Relaxed structures: GaAl3As2Sb2

In GaAl3As2Sb2, a fraction x of the Sb atoms was replaced by P. Every composition used one cell of 8 atoms with 2 of these sites, and the atoms and the lattice relaxed.

GaAl3As2Sb2 (Pm), relaxed in PBE+D3 (CP2K):
{"group": "Pm", "cell": {"a": 7.284, "b": 4.213, "c": 7.299, "beta": 109.34}, "sites": [["Al", "1a", 0.0059, 0, 0.0151], ["Al", "1b", 0.5054, 0.5, 0.0157], ["Al", "1b", 0.9934, 0.5, 0.4825], ["As", "1a", 0.3753, 0, 0.124], ["As", "1b", 0.8748, 0.5, 0.1229], ["Ga", "1a", 0.4948, 0, 0.4859], ["Sb", "1a", 0.8762, 0, 0.6266], ["Sb", "1b", 0.3742, 0.5, 0.6271]]}

GaAl3As2SbP (Pm), relaxed in PBE+D3 (CP2K):
{"group": "Pm", "cell": {"a": 7.066, "b": 4.082, "c": 7.072, "beta": 109.36}, "sites": [["Al", "1a", 0.9928, 0, 0.9956], ["Al", "1b", 0.0154, 0.5, 0.5074], ["Al", "1b", 0.5, 0.5, 0.9804], ["As", "1a", 0.1221, 0, 0.3736], ["As", "1b", 0.1261, 0.5, 0.8766], ["Ga", "1a", 0.4926, 0, 0.5166], ["P", "1a", 0.6253, 0, 0.8763], ["Sb", "1b", 0.6256, 0.5, 0.3736]]}

GaAl3As2P2 (Pm), relaxed in PBE+D3 (CP2K):
{"group": "Pm", "cell": {"a": 6.85, "b": 3.959, "c": 6.853, "beta": 109.39}, "sites": [["Al", "1a", 0.9957, 0, 0.9931], ["Al", "1b", 0.0033, 0.5, 0.509], ["Al", "1b", 0.4973, 0.5, 0.9915], ["As", "1a", 0.3735, 0, 0.1227], ["As", "1b", 0.8747, 0.5, 0.1275], ["Ga", "1a", 0.5036, 0, 0.5057], ["P", "1a", 0.8769, 0, 0.6259], ["P", "1b", 0.3749, 0.5, 0.6246]]}
